Relaxed structures: Hg3ZnSeTe3

In Hg3ZnSeTe3, one Hg atom in 12 (next to 2 Se and 2 Te) was replaced by In or Sb. All runs used one cell of 32 atoms, in which the atoms and the lattice relaxed.

Hg3ZnSeTe3 (Pmm2), relaxed in r2SCAN (VASP):
{"group": "Pmm2", "cell": {"a": 4.49, "b": 8.978, "c": 6.39}, "sites": [["Hg", "1d", 0.5, 0.5, 0.5239], ["Hg", "2g", 0, 0.249, 0.9922], ["Se", "1b", 0, 0.5, 0.7602], ["Te", "1a", 0, 0, 0.7187], ["Te", "2h", 0.5, 0.2445, 0.2613], ["Zn", "1c", 0.5, 0, 0.4903]]}

Hg3ZnSeTe3 (Pmm2), relaxed in WC (SIESTA):
{"group": "Pmm2", "cell": {"a": 4.481, "b": 8.958, "c": 6.354}, "sites": [["Hg", "1d", 0.5, 0.5, 0.5244], ["Hg", "2g", 0, 0.2505, 0.9921], ["Se", "1b", 0, 0.5, 0.7585], ["Te", "1a", 0, 0, 0.7223], ["Te", "2h", 0.5, 0.2461, 0.2602], ["Zn", "1c", 0.5, 0, 0.4904]]}

In substituting for Hg (next to 2 Se and 2 Te) in Hg3ZnSeTe3 (Pmm2), 1 in 12, relaxed in r2SCAN (VASP):
{"group": "Fmm2", "cell": {"a": 17.955, "b": 18.097, "c": 12.814}, "sites": [["Hg", "4a", 0, 0, 0.6406], ["Hg", "8c", 0, 0.2497, 0.6376], ["Hg", "16e", 0.1249, 0.1273, 0.8703], ["Hg", "16e", 0.1286, 0.124, 0.3727], ["In", "4a", 0, 0, 0.1418], ["Se", "8c", 0, 0.1227, 0.2547], ["Se", "8c", 0, 0.1255, 0.7546], ["Te", "8d", 0.1263, 0, 0.0053], ["Te", "8d", 0.128, 0, 0.5062], ["Te", "16e", 0.1276, 0.2495, 0.5047], ["Te", "16e", 0.2494, 0.125, 0.7326], ["Zn", "8b", 0.25, 0.25, 0.1191], ["Zn", "8d", 0.2498, 0, 0.1207]]}

In substituting for Hg (next to 2 Se and 2 Te) in Hg3ZnSeTe3 (Pmm2), 1 in 12, relaxed in PBEsol (VASP):
{"group": "Fmm2", "cell": {"a": 17.816, "b": 17.95, "c": 12.692}, "sites": [["Hg", "4a", 0, 0, 0.8893], ["Hg", "8c", 0, 0.2492, 0.8859], ["Hg", "16e", 0.1245, 0.1269, 0.1205], ["Hg", "16e", 0.1276, 0.1241, 0.6224], ["In", "4a", 0, 0, 0.392], ["Se", "8c", 0, 0.1244, 0.5048], ["Se", "8c", 0, 0.1253, 0.0041], ["Te", "8d", 0.1268, 0, 0.2548], ["Te", "8d", 0.1279, 0, 0.7561], ["Te", "16e", 0.1278, 0.2496, 0.7546], ["Te", "16e", 0.2494, 0.125, 0.9835], ["Zn", "8b", 0.25, 0.25, 0.3702], ["Zn", "8d", 0.2499, 0, 0.3714]]}

In substituting for Hg (next to 2 Se and 2 Te) in Hg3ZnSeTe3 (Pmm2), 1 in 12, relaxed in HSE06 (VASP):
{"group": "Fmm2", "cell": {"a": 17.894, "b": 18.077, "c": 12.728}, "sites": [["Hg", "4a", 0, 0, 0.8869], ["Hg", "8c", 0, 0.2479, 0.8795], ["Hg", "16e", 0.1237, 0.1271, 0.1209], ["Hg", "16e", 0.1271, 0.1232, 0.6233], ["In", "4a", 0, 0, 0.3903], ["Se", "8c", 0, 0.1227, 0.5013], ["Se", "8c", 0, 0.1258, 0.0023], ["Te", "8d", 0.1258, 0, 0.2558], ["Te", "8d", 0.1285, 0, 0.757], ["Te", "16e", 0.1288, 0.2495, 0.7542], ["Te", "16e", 0.2495, 0.1248, 0.9858], ["Zn", "8b", 0.25, 0.25, 0.3731], ["Zn", "8d", 0.2492, 0, 0.374]]}

In substituting for Hg (next to 2 Se and 2 Te) in Hg3ZnSeTe3 (Pmm2), 1 in 12, relaxed in WC (SIESTA):
{"group": "Fmm2", "cell": {"a": 17.935, "b": 18.047, "c": 12.733}, "sites": [["Hg", "4a", 0, 0, 0.8892], ["Hg", "8c", 0, 0.248, 0.8837], ["Hg", "16e", 0.1238, 0.1266, 0.121], ["Hg", "16e", 0.1264, 0.1235, 0.6214], ["In", "4a", 0, 0, 0.3954], ["Se", "8c", 0, 0.125, 0.0037], ["Se", "8c", 0, 0.1282, 0.5053], ["Te", "8d", 0.1263, 0, 0.2538], ["Te", "8d", 0.1272, 0, 0.756], ["Te", "16e", 0.1277, 0.2491, 0.754], ["Te", "16e", 0.2494, 0.1248, 0.9853], ["Zn", "8b", 0.25, 0.25, 0.3708], ["Zn", "8d", 0.2494, 0, 0.3711]]}

Sb substituting for Hg (next to 2 Se and 2 Te) in Hg3ZnSeTe3 (Pmm2), 1 in 12, relaxed in r2SCAN (VASP):
{"group": "Fmm2", "cell": {"a": 18.051, "b": 18.203, "c": 12.786}, "sites": [["Hg", "4a", 0, 0, 0.8823], ["Hg", "8c", 0, 0.2404, 0.8835], ["Hg", "16e", 0.1243, 0.1286, 0.1205], ["Hg", "16e", 0.1276, 0.1256, 0.6207], ["Sb", "4a", 0, 0, 0.4016], ["Se", "8c", 0, 0.1212, 0.006], ["Se", "8c", 0, 0.1366, 0.5065], ["Te", "8d", 0.1284, 0, 0.255], ["Te", "8d", 0.1286, 0, 0.7524], ["Te", "16e", 0.1287, 0.2492, 0.7563], ["Te", "16e", 0.2486, 0.1248, 0.9835], ["Zn", "8b", 0.25, 0.25, 0.3715], ["Zn", "8d", 0.2485, 0, 0.8712]]}

Sb substituting for Hg (next to 2 Se and 2 Te) in Hg3ZnSeTe3 (Pmm2), 1 in 12, relaxed in PBEsol (VASP):
{"group": "Fmm2", "cell": {"a": 17.909, "b": 18.01, "c": 12.689}, "sites": [["Hg", "4a", 0, 0, 0.8825], ["Hg", "8c", 0, 0.2417, 0.8824], ["Hg", "16e", 0.1242, 0.1281, 0.12], ["Hg", "16e", 0.1272, 0.1255, 0.6211], ["Sb", "4a", 0, 0, 0.4001], ["Se", "8c", 0, 0.1219, 0.0051], ["Se", "8c", 0, 0.1362, 0.5075], ["Te", "8d", 0.1285, 0, 0.7533], ["Te", "8d", 0.1288, 0, 0.2537], ["Te", "16e", 0.1288, 0.2495, 0.7563], ["Te", "16e", 0.249, 0.1248, 0.9842], ["Zn", "8b", 0.25, 0.25, 0.372], ["Zn", "8d", 0.2489, 0, 0.8715]]}

Sb substituting for Hg (next to 2 Se and 2 Te) in Hg3ZnSeTe3 (Pmm2), 1 in 12, relaxed in HSE06 (VASP):
{"group": "Fmm2", "cell": {"a": 17.943, "b": 18.298, "c": 12.722}, "sites": [["Hg", "4a", 0, 0, 0.8792], ["Hg", "8c", 0, 0.2381, 0.8825], ["Hg", "16e", 0.1239, 0.1271, 0.1217], ["Hg", "16e", 0.126, 0.1268, 0.6206], ["Sb", "4a", 0, 0, 0.4095], ["Se", "8c", 0, 0.1192, 0.0042], ["Se", "8c", 0, 0.1396, 0.504], ["Te", "8d", 0.1244, 0, 0.258], ["Te", "8d", 0.128, 0, 0.7491], ["Te", "16e", 0.1284, 0.2498, 0.755], ["Te", "16e", 0.2488, 0.1245, 0.9847], ["Zn", "8b", 0.25, 0.25, 0.3727], ["Zn", "8d", 0.2487, 0, 0.8713]]}

Sb substituting for Hg (next to 2 Se and 2 Te) in Hg3ZnSeTe3 (Pmm2), 1 in 12, relaxed in WC (SIESTA):
{"group": "Fmm2", "cell": {"a": 18.041, "b": 18.261, "c": 12.559}, "sites": [["Hg", "4a", 0, 0, 0.8829], ["Hg", "8c", 0, 0.2362, 0.8807], ["Hg", "16e", 0.123, 0.1268, 0.1263], ["Hg", "16e", 0.1258, 0.1243, 0.6152], ["Sb", "4a", 0, 0, 0.4109], ["Se", "8c", 0, 0.1193, 0.0077], ["Se", "8c", 0, 0.1422, 0.5023], ["Te", "8d", 0.1259, 0, 0.7485], ["Te", "8d", 0.13, 0, 0.2587], ["Te", "16e", 0.1285, 0.247, 0.7537], ["Te", "16e", 0.2466, 0.1246, 0.9856], ["Zn", "8b", 0.25, 0.25, 0.3722], ["Zn", "8d", 0.2455, 0, 0.8714]]}
